Relaxed structures: K2Na2HgAs2

Films of K2Na2HgAs2 were cut with (0001) or (11-20) faces. Each has the bulk's composition, and bare surfaces. Indices refer to the conventional cell of the ordered crystal (R-3m). The in-plane lattice was held at the bulk's, and all atoms relaxed.

K2Na2HgAs2 (R-3m), relaxed in PBEsol:
{"group": "R-3m", "cell": {"a": 5.314, "c": 28.207}, "sites": [["As", "6c", 0, 0, 0.0875], ["Hg", "3a", 0, 0, 0], ["K", "6c", 0, 0, 0.2065], ["Na", "6c", 0, 0, 0.3928]]}

K2Na2HgAs2 (R-3m), relaxed in r2SCAN:
{"group": "R-3m", "cell": {"a": 5.333, "c": 28.49}, "sites": [["As", "6c", 0, 0, 0.0869], ["Hg", "3a", 0, 0, 0], ["K", "6c", 0, 0, 0.2058], ["Na", "6c", 0, 0, 0.3931]]}

K2Na2HgAs2 (R-3m), relaxed in r2SCAN+D4+SOC:
{"group": "R-3m", "cell": {"a": 5.305, "c": 28.351}, "sites": [["As", "6c", 0, 0, 0.0868], ["Hg", "3a", 0, 0, 0], ["K", "6c", 0, 0, 0.2056], ["Na", "6c", 0, 0, 0.392]]}

The (0001) surface of K2Na2HgAs2 (R-3m), 9.4 Å film, relaxed in HSE06:
7
Lattice="5.37 0 0 -2.685 4.6505 0 0 0 20.158" pbc="T T F"
K 0 0 6.514
As 0 3.1 7.591
Na 2.685 1.55 8.345
Hg 0 3.1 10.079
Na 0 0 11.813
As 0 3.1 12.567
K 2.685 1.55 13.644

The (0001) surface of K2Na2HgAs2 (R-3m), 9.4 Å film, relaxed in PBEsol:
7
Lattice="5.314 0 0 -2.657 4.6021 0 0 0 20.158" pbc="T T F"
K 0 0 6.556
As 0 3.068 7.604
Na 2.657 1.534 8.453
Hg 0 3.068 10.079
Na 0 0 11.705
As 0 3.068 12.554
K 2.657 1.534 13.602

The (0001) surface of K2Na2HgAs2 (R-3m), 9.4 Å film, relaxed in r2SCAN:
7
Lattice="5.3336 0 0 -2.6668 4.619 0 0 0 20.158" pbc="T T F"
K 0 0 6.499
As 0 3.079 7.597
Na 2.667 1.54 8.423
Hg 0 3.079 10.079
Na 0 0 11.735
As 0 3.079 12.561
K 2.667 1.54 13.659

The (0001) surface of K2Na2HgAs2 (R-3m), 9.4 Å film, relaxed in r2SCAN+D4+SOC:
7
Lattice="5.305 0 0 -2.6525 4.5943 0 0 0 20.158" pbc="T T F"
K 0 0 6.505
As 0 3.063 7.61
Na 2.653 1.531 8.463
Hg 0 3.063 10.079
Na 0 0 11.695
As 0 3.063 12.548
K 2.653 1.531 13.653

The (11-20) surface of K2Na2HgAs2 (R-3m), 10.6 Å film, relaxed in HSE06:
28
Lattice="10.0139 0.0064 0 -2.8853 8.8422 0 0 0 20.9711" pbc="T T F"
K 3.015 2.613 6.171
K 4.114 6.236 6.171
Hg -1.443 4.421 6.507
As 6.175 3.715 6.608
As 0.954 5.133 6.608
Na 7.786 1.358 6.894
Na -0.658 7.491 6.894
As 2.368 0.748 8.987
As 4.761 8.101 8.987
Hg 0 0 9.063
Na 0.769 3.49 9.1
Na 6.36 5.359 9.1
K 5.503 1.866 9.241
K 1.626 6.982 9.241
K 3.069 2.561 11.73
K 4.06 6.287 11.73
Na 7.803 0.937 11.871
Hg -1.443 4.421 11.908
Na -0.674 7.911 11.871
As 6.203 3.68 11.984
As 0.925 5.169 11.984
Na 0.785 3.07 14.077
Na 6.344 5.779 14.077
As 2.397 0.712 14.364
As 4.732 8.136 14.364
Hg 0 0 14.465
K 5.556 1.814 14.8
K 1.572 7.034 14.8

The (11-20) surface of K2Na2HgAs2 (R-3m), 10.6 Å film, relaxed in PBEsol:
28
Lattice="9.8903 0 0 -2.8552 8.7501 0 0 0 20.9711" pbc="T T F"
K 2.98 2.575 6.231
K 4.055 6.175 6.231
As 6.076 3.67 6.646
Hg -1.428 4.375 6.568
As 0.959 5.08 6.646
Na 7.757 1.354 6.923
Na -0.722 7.396 6.923
As 2.356 0.747 9.005
As 4.679 8.003 9.005
Hg 0 0 9.078
Na 0.692 3.442 9.131
Na 6.343 5.308 9.131
K 5.44 1.84 9.254
K 1.595 6.91 9.254
K 3.023 2.535 11.717
K 4.012 6.215 11.717
Na 7.771 0.933 11.84
Na -0.736 7.817 11.84
Hg -1.428 4.375 11.893
As 6.107 3.628 11.966
As 0.928 5.122 11.966
Na 0.706 3.021 14.048
Na 6.329 5.729 14.048
As 2.387 0.705 14.325
As 4.648 8.045 14.325
Hg 0 0 14.403
K 5.483 1.8 14.74
K 1.552 6.95 14.74

The (11-20) surface of K2Na2HgAs2 (R-3m), 10.6 Å film, relaxed in r2SCAN:
28
Lattice="9.9836 0.0186 0 -2.8657 8.7823 0 0 0 20.9711" pbc="T T F"
K 3.027 2.585 6.187
K 4.091 6.216 6.187
As 6.154 3.702 6.636
Hg -1.433 4.391 6.569
As 0.963 5.099 6.636
Na 7.846 1.39 6.94
Na -0.728 7.41 6.94
As 2.364 0.748 9.009
As 4.754 8.053 9.009
Hg 0 0 9.089
Na 0.728 3.46 9.129
Na 6.389 5.341 9.129
K 5.469 1.85 9.243
K 1.649 6.951 9.243
K 3.082 2.56 11.728
K 4.036 6.241 11.728
Na 7.822 0.95 11.842
Na -0.704 7.851 11.842
Hg -1.433 4.391 11.883
As 6.187 3.662 11.963
As 0.931 5.139 11.963
Na 0.705 3.019 14.031
Na 6.413 5.782 14.031
As 2.396 0.707 14.335
As 4.722 8.093 14.335
Hg 0 0 14.402
K 5.524 1.824 14.784
K 1.594 6.977 14.784

The (11-20) surface of K2Na2HgAs2 (R-3m), 10.6 Å film, relaxed in r2SCAN+D4+SOC:
28
Lattice="9.9347 0.02 0 -2.8504 8.7352 0 0 0 20.9711" pbc="T T F"
K 3.016 2.563 6.195
K 4.069 6.193 6.195
As 6.125 3.684 6.65
Hg -1.425 4.368 6.6
As 0.959 5.071 6.65
Na 7.837 1.387 6.953
Na -0.753 7.368 6.953
As 2.349 0.747 9.018
As 4.735 8.008 9.018
Hg 0 0 9.104
Na 0.703 3.435 9.139
Na 6.382 5.32 9.139
K 5.442 1.839 9.247
K 1.642 6.916 9.247
K 3.067 2.548 11.724
K 4.017 6.207 11.724
Na 7.807 0.952 11.832
Na -0.722 7.803 11.832
Hg -1.425 4.368 11.867
As 6.16 3.641 11.953
As 0.924 5.115 11.953
Na 0.672 3 14.018
Na 6.412 5.755 14.018
As 2.384 0.703 14.321
As 4.7 8.052 14.321
Hg 0 0 14.371
K 5.494 1.825 14.776
K 1.591 6.93 14.776
